Orthorhombic CsRbFeO2 from first principles

The starting structure is that of Rb2SnO2 (P212121), with Sn replaced by Fe, and the Rb on one of its sites replaced by Cs.

Method
VASP relaxed the atoms and the lattice in PBE+U, with PBE PAW potentials (O, Fe_pv, Rb_sv, Cs_sv), a 520 eV cutoff, Gaussian smearing of 0.05 eV, U = 5.3 eV on Fe d and 4×3×2 k-points along the computed cell's own vectors. r2SCAN was run once at that geometry, with no U, from the same starting spins. The spins are collinear and spin–orbit coupling is left out, so no moment has an orbital part. An atom's moment is the part within a sphere round it, so the atoms' moments needn't add up to the cell's. In a test, such moments on V to Ni lay typically 0.2 to 0.4 μB from measured ordered moments. In a test, a search of spin orders like the one below ended with antiparallel spins for three in four known antiferromagnets, and with parallel ones for seven in eight ferromagnets.

Computing times, on virtual CPUs of a shared server
Method | k-points | Work | Runs | Total CPU time
PBE+U (VASP) | 4×3×2 | 1 cell of 20 atoms, relaxed | 9 | 9.2 h
r2SCAN (VASP) | 4×3×2 | 1 cell of 20 atoms, fixed geometry | 1 | 1.8 h
A total includes any relaxation, mostly from another method's geometry, and further runs for band edges, spin states, other properties or references, whose cells and meshes can differ.

The atoms moved far, or the cell changed much in shape, as it relaxed. So its bonds may not be those of the starting structure. The PBE+U formation energy is against the pure elements, each relaxed by the same method but with no U on Fe. It includes the fitted corrections of Wang et al. (2021) that the Materials Project uses: −0.687 eV for each O and −2.256 eV for each Fe. In a test on known compounds, such values lay typically 0.05 eV per atom from measured enthalpies, and over 0.18 in one case of ten. It doesn't show whether the crystal is stable against other compounds.

Results
Property | Method and value
Net spin moment of the 20-atom cell | PBE+U gives 0.00 μB, r2SCAN gives 0.00 μB
Formation energy | PBE+U gives −1.453 eV/atom
Volume | PBE+U gives 27.61 Å³ per atom

In PBE+U the state given has antiparallel spins that cancel, and a gap at the computed k-points. Its spins started with sizes of 5 μB on Fe. The crystal was first relaxed from a start with parallel spins, and two other patterns of signs were then tried at that geometry. The lower lay 56 meV per atom of Fe below the first state, so it was relaxed in its turn and is the one given. The first had parallel spins, with a net moment of 16.00 μB for this cell. An order that wasn't tried may lie lower. The relaxation kept the symmetry of the atoms and their starting spins. Any distortions of under 0.02 Å were then averaged out.

Structure
The crystal is orthorhombic (P212121). Its 20-atom cell in POSCAR format:
CsRbFeO2
1.0
5.856 0 0
0 6.9874 0
0 0 13.4929
O Fe Rb Cs
8 4 4 4
Direct
0.3054 0.6974 0.0502
0.4569 0.6141 0.4032
0.9569 0.8859 0.5968
0.1946 0.3026 0.5502
0.5431 0.1141 0.0968
0.6946 0.1974 0.4498
0.8054 0.8026 0.9498
0.0431 0.3859 0.9032
0.548 0.878 0.0288
0.452 0.378 0.4712
0.952 0.122 0.5288
0.048 0.622 0.9712
0.9607 0.6113 0.4338
0.5393 0.3887 0.9338
0.0393 0.1113 0.0662
0.4607 0.8887 0.5662
0.9235 0.524 0.6995
0.5765 0.476 0.1995
0.4235 0.976 0.3005
0.0765 0.024 0.8005

Spin moments in μB, in the same order of atoms:
PBE+U: 0.00 −0.08 0.08 0.00 0.08 0.00 0.00 −0.08 3.65 −3.65 3.65 −3.65 0.00 0.00 0.00 0.00 0.00 0.00 0.00 0.00
r2SCAN: 0.00 −0.16 0.16 0.00 0.16 0.00 0.00 −0.16 3.48 −3.48 3.48 −3.48 0.00 0.00 0.00 0.00 0.00 0.00 0.00 0.00